Computed properties of YScN2 (Cm)

This crystal was modelled from YScN2 (C2/m; itself made from ScN by substitution) by rearranging the Sc and Y atoms into a pattern of space group Cm.

LDA: plane-wave DFT (Quantum ESPRESSO), gave the structure
PET-MAD-S 1.6: machine-learned potential, relaxed for itself

Computing times, on virtual CPUs of a shared server
Method | k-points | One run
LDA (Quantum ESPRESSO) | 9×6×9 | 2.4 min on 16 CPUs
PET-MAD-S 1.6 | n/a | under 1 s on 1 CPU
One run is the wall time to compute the 12-atom cell from scratch, at fixed geometry with those k-points, plus any analysis of its bands, orbitals and charges, which differs between methods.

data_YScN2
_symmetry_space_group_name_H-M 'Cm'
_symmetry_Int_Tables_number 8
_cell_length_a 17.013
_cell_length_b 3.276
_cell_length_c 5.678
_cell_angle_alpha 90
_cell_angle_beta 109.49
_cell_angle_gamma 90
loop_
_atom_site_label
_atom_site_fract_x
_atom_site_fract_y
_atom_site_fract_z
N1 0.261 0 0.2851
N2 0.9156 0 0.258
N3 0.0845 0 0.7791
N4 0.5817 0 0.2607
N5 0.7592 0 0.7755
N6 0.4176 0 0.7802
Sc1 0.9999 0 0.0207
Sc2 0.8373 0 0.5284
Y1 0.1712 0 0.5237
Y2 0.672 0 0.0272
Sc3 0.3392 0 0.0229
Y3 0.499 0 0.5198

Y has 6 N at 2.34 to 2.39 Å; Sc has 6 N at 2.22 to 2.34 Å.

Property | LDA | PET-MAD-S 1.6
Formation energy (eV/atom) | −2.155 | −2.053
Volume per atom (Å³) | 12.43 | 13.02
Bulk modulus (GPa) | n/a | 161

It has no band gap in LDA.

At 0 K, PET-MAD-S 1.6 finds no imaginary vibration in a supercell of 24 atoms. In LDA another ordering, of space group R-3m, lies 5 meV/atom lower.